Relaxed structures: Ga2BAs3

Hydrostatic pressure was applied to Ga2BAs3. The atoms and the lattice relaxed at each pressure.

Ga2BAs3 (P3m1), at 0.5 GPa, relaxed in r2SCAN (VASP):
{"group": "P3m1", "cell": {"a": 3.803, "c": 9.399}, "sites": [["As", "1a", 0, 0, 0.2257], ["As", "1b", "1/3", "2/3", 0.9374], ["As", "1c", "2/3", "1/3", 0.5805], ["B", "1a", 0, 0, 0.0058], ["Ga", "1b", "1/3", "2/3", 0.6778], ["Ga", "1c", "2/3", "1/3", 0.3228]]}

Ga2BAs3 (P3m1), at 0.5 GPa, relaxed in PBE (VASP):
{"group": "P3m1", "cell": {"a": 3.843, "c": 9.509}, "sites": [["As", "1a", 0, 0, 0.2244], ["As", "1b", "1/3", "2/3", 0.9386], ["As", "1c", "2/3", "1/3", 0.5804], ["B", "1a", 0, 0, 0.0057], ["Ga", "1b", "1/3", "2/3", 0.6786], ["Ga", "1c", "2/3", "1/3", 0.3224]]}

Ga2BAs3 (P3m1), at 1 GPa, relaxed in r2SCAN (VASP):
{"group": "P3m1", "cell": {"a": 3.795, "c": 9.384}, "sites": [["As", "1a", 0, 0, 0.2256], ["As", "1b", "1/3", "2/3", 0.9375], ["As", "1c", "2/3", "1/3", 0.5804], ["B", "1a", 0, 0, 0.0057], ["Ga", "1b", "1/3", "2/3", 0.6779], ["Ga", "1c", "2/3", "1/3", 0.3229]]}

Ga2BAs3 (P3m1), at 1 GPa, relaxed in PBE (VASP):
{"group": "P3m1", "cell": {"a": 3.834, "c": 9.491}, "sites": [["As", "1a", 0, 0, 0.2244], ["As", "1b", "1/3", "2/3", 0.9386], ["As", "1c", "2/3", "1/3", 0.5804], ["B", "1a", 0, 0, 0.0056], ["Ga", "1b", "1/3", "2/3", 0.6786], ["Ga", "1c", "2/3", "1/3", 0.3225]]}

Ga2BAs3 (P3m1), at 1.5 GPa, relaxed in r2SCAN (VASP):
{"group": "P3m1", "cell": {"a": 3.788, "c": 9.37}, "sites": [["As", "1a", 0, 0, 0.2256], ["As", "1b", "1/3", "2/3", 0.9375], ["As", "1c", "2/3", "1/3", 0.5804], ["B", "1a", 0, 0, 0.0055], ["Ga", "1b", "1/3", "2/3", 0.678], ["Ga", "1c", "2/3", "1/3", 0.323]]}

Ga2BAs3 (P3m1), at 1.5 GPa, relaxed in PBE (VASP):
{"group": "P3m1", "cell": {"a": 3.825, "c": 9.474}, "sites": [["As", "1a", 0, 0, 0.2243], ["As", "1b", "1/3", "2/3", 0.9386], ["As", "1c", "2/3", "1/3", 0.5803], ["B", "1a", 0, 0, 0.0055], ["Ga", "1b", "1/3", "2/3", 0.6787], ["Ga", "1c", "2/3", "1/3", 0.3226]]}
